Relaxed structures: Au5Sn

In Au5Sn, every Au atom was replaced by Cu or Ag. Each began in the structure of Au5Sn, and the atoms and the lattice relaxed within its symmetry.

Au5Sn (R32), relaxed in PBEsol (GPAW):
{"group": "R32", "cell": {"a": 5.097, "c": 14.447}, "sites": [["Au", "6c", 0, 0, 0.17], ["Au", "9d", 0, 0.6716, 0], ["Sn", "3b", 0, 0, 0.5]]}

Cu5Sn (R32), relaxed in AM05 (SIESTA):
{"group": "R32", "cell": {"a": 4.57, "c": 12.827}, "sites": [["Cu", "6c", 0, 0, 0.1693], ["Cu", "9d", 0, 0.6797, 0], ["Sn", "3b", 0, 0, 0.5]]}

Ag5Sn (R32), relaxed in PBEsol (GPAW):
{"group": "R32", "cell": {"a": 5.054, "c": 14.292}, "sites": [["Ag", "6c", 0, 0, 0.1675], ["Ag", "9d", 0, 0.6696, 0], ["Sn", "3b", 0, 0, 0.5]]}
